Relaxed structures: TiSnSe4

Sheets with different numbers of (100) layers were taken from layered TiSnSe4, stacked as in the bulk. Indices refer to the conventional cell of the ordered crystal (P2/m). On the hexagonal axes of the simpler crystal in which Ti and Sn aren't told apart, (100) is of the type {0001}. Each sheet stands free in vacuum, and its atoms and in-plane lattice relaxed.

TiSnSe4 (P2/m), relaxed in rVV10 (VASP):
{"group": "P2/m", "cell": {"a": 5.98, "b": 3.738, "c": 6.758, "beta": 90.29}, "sites": [["Se", "2m", 0.2637, 0, 0.693], ["Se", "2n", 0.2549, 0.5, 0.1517], ["Sn", "1f", 0, 0.5, 0.5], ["Ti", "1a", 0, 0, 0]]}

TiSnSe4 (P2/m), relaxed in LDA (our DFT code):
{"group": "P2/m", "cell": {"a": 5.75, "b": 3.595, "c": 6.546, "beta": 90.57}, "sites": [["Se", "2m", 0.2678, 0, 0.6949], ["Se", "2n", 0.2609, 0.5, 0.1537], ["Sn", "1f", 0, 0.5, 0.5], ["Ti", "1a", 0, 0, 0]]}

A sheet of TiSnSe4 (P2/m), 1 layer, relaxed in rVV10 (VASP):
6
Lattice="3.6819 0 0 0 6.6891 0 0 0 16.153" pbc="T T F"
Se 1.841 1.021 6.518
Se 0 4.634 6.474
Ti 0 0 8.076
Sn 1.841 3.345 8.076
Se 1.841 5.668 9.635
Se 0 2.055 9.679

A sheet of TiSnSe4 (P2/m), 1 layer, relaxed in LDA (our DFT code):
6
Lattice="3.5377 0 0 0 6.4903 0 0 0 16.153" pbc="T T F"
Se 0 4.498 6.513
Se 1.769 1.001 6.553
Ti 0 0 8.076
Sn 1.769 3.245 8.076
Se 0 1.993 9.64
Se 1.769 5.489 9.6

A sheet of TiSnSe4 (P2/m), 2 layers, relaxed in rVV10 (VASP):
12
Lattice="3.6925 0 0 0 6.7005 0 0 0 22.1233" pbc="T T F"
Se 1.846 0.977 6.445
Se 0 4.719 6.379
Sn 1.846 3.314 7.858
Ti 0 0.008 8.123
Se 0 2.14 9.559
Se 1.846 5.655 9.567
Se 1.846 1.072 12.556
Se 0 4.587 12.564
Ti 0 0.019 14
Sn 1.846 3.413 14.265
Se 0 2.008 15.744
Se 1.846 5.751 15.679

A sheet of TiSnSe4 (P2/m), 2 layers, relaxed in LDA (our DFT code):
12
Lattice="3.5476 0 0 0 6.5042 0 0 0 22.1233" pbc="T T F"
Se 1.774 0.943 6.611
Se 0 4.603 6.55
Sn 1.774 3.217 7.982
Ti 0 0.011 8.258
Se 0 2.085 9.648
Se 1.774 5.47 9.67
Se 1.774 1.06 12.453
Se 0 4.445 12.475
Ti 0 0.015 13.865
Sn 1.774 3.314 14.141
Se 1.774 5.587 15.512
Se 0 1.927 15.573

A sheet of TiSnSe4 (P2/m), 4 layers, relaxed in rVV10 (VASP):
24
Lattice="3.7129 0 0 0 6.7172 0 0 0 34.0639" pbc="T T F"
Se 0 4.708 6.327
Se 1.856 0.972 6.387
Sn 1.856 3.312 7.807
Ti 0 0.001 8.05
Se 0 2.131 9.499
Se 1.856 5.668 9.493
Se 0 4.652 12.433
Se 1.856 1.059 12.46
Ti 0 0.034 13.97
Sn 1.856 3.401 14.049
Se 1.856 5.748 15.542
Se 0 2.091 15.608
Se 1.856 1.05 18.522
Se 0 4.707 18.456
Sn 1.856 3.397 20.015
Ti 0 0.047 20.093
Se 0 2.146 21.63
Se 1.856 5.739 21.603
Se 1.856 1.13 24.571
Se 0 4.668 24.565
Ti 0 0.08 26.014
Sn 1.856 3.486 26.257
Se 0 2.09 27.737
Se 1.856 5.826 27.676

A sheet of TiSnSe4 (P2/m), 4 layers, relaxed in LDA (our DFT code):
24
Lattice="3.5584 0 0 0 6.5163 0 0 0 34.0639" pbc="T T F"
Se 1.779 0.961 6.736
Se 0 4.617 6.684
Sn 1.779 3.234 8.113
Ti 0 0.03 8.379
Se 0 2.103 9.778
Se 1.779 5.501 9.786
Se 1.779 1.027 12.587
Se 0 4.546 12.564
Ti 0 0.039 14.117
Sn 1.779 3.285 14.108
Se 1.779 5.557 15.627
Se 0 2.042 15.671
Se 1.779 1.037 18.437
Se 0 4.553 18.393
Ti 0 0.04 19.947
Sn 1.779 3.31 19.956
Se 0 2.049 21.5
Se 1.779 5.568 21.477
Se 1.779 1.094 24.278
Se 0 4.492 24.286
Ti 0 0.048 25.685
Sn 1.779 3.361 25.951
Se 1.779 5.634 27.328
Se 0 1.978 27.379
